Relaxed structures: Mn2AlB2

In Mn2AlB2, a fraction x of the Mn atoms was replaced by Fe. Every composition used one cell of 10 atoms with 4 of these sites, and the atoms and the lattice relaxed.

Mn3FeAl2B4 (Cm), spin-polarized, relaxed in r2SCAN (VASP) (doubtful):
{"group": "Cm", "cell": {"a": 5.784, "b": 5.744, "c": 5.679, "beta": 104.87}, "sites": [["Al", "4b", 0.2504, 0.2501, 0.0023], ["B", "4b", 0.147, 0.2485, 0.586], ["B", "4b", 0.3516, 0.2505, 0.4089], ["Fe", "2a", 0.074, 0.5, 0.2961], ["Mn", "2a", 0.0735, 0, 0.2946], ["Mn", "2a", 0.4265, 0, 0.7072], ["Mn", "2a", 0.4279, 0.5, 0.7076]]}

MnFeAlB2 (C2/m), spin-polarized, relaxed in r2SCAN (VASP):
{"group": "C2/m", "cell": {"a": 5.791, "b": 5.71, "c": 5.677, "beta": 104.67}, "sites": [["Al", "4g", 0, 0.2501, 0], ["B", "8j", 0.1031, 0.2494, 0.4101], ["Fe", "4i", 0.1739, 0.5, 0.7053], ["Mn", "4i", 0.1755, 0, 0.6986]]}

MnFe3Al2B4 (Cm), spin-polarized, relaxed in r2SCAN (VASP):
{"group": "Cm", "cell": {"a": 5.776, "b": 5.713, "c": 5.668, "beta": 104.74}, "sites": [["Al", "4b", 0.2502, 0.2498, 0.0004], ["B", "4b", 0.1474, 0.2495, 0.59], ["B", "4b", 0.3528, 0.2513, 0.4112], ["Fe", "2a", 0.0725, 0.5, 0.2959], ["Fe", "2a", 0.0754, 0, 0.2945], ["Fe", "2a", 0.4265, 0, 0.7054], ["Mn", "2a", 0.4247, 0.5, 0.7008]]}

Fe2AlB2 (Cmmm), spin-polarized, relaxed in PBEsol (GPAW):
{"group": "Cmmm", "cell": {"a": 2.9, "b": 11.002, "c": 2.816}, "sites": [["Al", "2c", 0, 0.5, 0.5], ["B", "4j", 0, 0.294, 0.5], ["Fe", "4i", 0, 0.1462, 0]]}
